Relaxed structures: Pd2Si

In Pd2Si, every Pd atom was replaced by Co or Pt. Each began in the structure of Pd2Si, and the atoms and the lattice relaxed within its symmetry.

Pd2Si (Pnnm), unstable to distortion according to a learned potential, relaxed in PBEsol (VASP):
{"group": "Pnnm", "cell": {"a": 4.229, "b": 7.327, "c": 2.805}, "sites": [["Pd", "4g", 0.1317, 0.6692, 0], ["Si", "2a", 0, 0, 0]]}

Co2Si (I4/mmm), spin-polarized, relaxed in PBEsol (VASP):
{"group": "I4/mmm", "cell": {"a": 2.701, "c": 8.518}, "sites": [["Co", "4e", 0, 0, 0.3455], ["Si", "2a", 0, 0, 0]]}

Pt2Si (Pnnm), relaxed in PBEsol (VASP):
{"group": "Pnnm", "cell": {"a": 4.38, "b": 7.297, "c": 2.796}, "sites": [["Pt", "4g", 0.1458, 0.6678, 0], ["Si", "2a", 0, 0, 0]]}

Co2Si (Pnnm), held on the lattice of Pd2Si, spin-polarized, relaxed in PBEsol (VASP):
{"group": "Pnnm", "cell": {"a": 4.229, "b": 7.327, "c": 2.805}, "sites": [["Co", "4g", 0.1891, 0.696, 0], ["Si", "2a", 0, 0, 0]]}
